Trigonal TiMo5Al2C4 from first principles

TiMo5Al2C4 was derived from TiNb5Al2C4 (P3m1; itself made from Nb3AlC2 by substitution) by replacing Nb by Mo.

We optimised the atoms and lattice with plane-wave r2SCAN in our DFT code, keeping the symmetry. We then ran the hybrid HSE06 (our DFT code) on the result. For comparison we relaxed it with PBEsol (our DFT code).

Computing times, on virtual CPUs of a shared AMD EPYC server
Method | k-points | One run
r2SCAN (our DFT code) | 12×12×2 | 83 s on 1 CPU
PBEsol (our DFT code) | 12×12×2 | 44 s on 1 CPU
mBEEF (VASP) | 12×12×2 | not given
r2SCAN+rVV10 (our DFT code) | 12×12×2 | 44 s on 1 CPU
HSE06 (our DFT code) | 11×11×2 | 84 s on 6 CPUs
One run is the wall time to compute the 12-atom cell from scratch, at fixed geometry with those k-points, plus any analysis of its bands, orbitals and charges, which differs between methods.

The formation energy's elemental references include diamond-cubic C. HSE06 tends to make a metal's bands too wide and its moments too large, so a GGA is often nearer to measurement. The density of states is a broadened average over interpolated bands, and can be 20% or more from the value at the Fermi level itself.

data_TiMo5Al2C4
_symmetry_space_group_name_H-M 'P3m1'
_symmetry_Int_Tables_number 156
_cell_length_a 3.033
_cell_length_b 3.033
_cell_length_c 18.673
_cell_angle_alpha 90
_cell_angle_beta 90
_cell_angle_gamma 120
loop_
_atom_site_label
_atom_site_fract_x
_atom_site_fract_y
_atom_site_fract_z
C1 0.3333 0.6667 0.4297
C2 0.6667 0.3333 0.9291
C3 0.3333 0.6667 0.07
C4 0.6667 0.3333 0.5703
Al1 0 0 0.748
Al2 0 0 0.2508
Ti1 0.3333 0.6667 0.8698
Mo1 0.6667 0.3333 0.3695
Mo2 0.3333 0.6667 0.6317
Mo3 0.6667 0.3333 0.1341
Mo4 0 0 0.4996
Mo5 0 0 0.9973

Property | r2SCAN | HSE06 | PBEsol
Formation energy (eV/atom) | −0.220 | n/a | −0.231
Volume per atom (Å³) | 12.39 | n/a | 12.19
Bulk modulus (GPa) | n/a | n/a | 222
Density of states within 0.4 eV of E_F (states/eV per atom) | 0.63 | 0.52 | 0.64

It has no band gap in r2SCAN, and the states at the Fermi level are mainly Mo d. It has none in HSE06 either.

At 0 K, PBEsol finds an imaginary vibration in a supercell of 600 atoms, which may only come from too few k-points.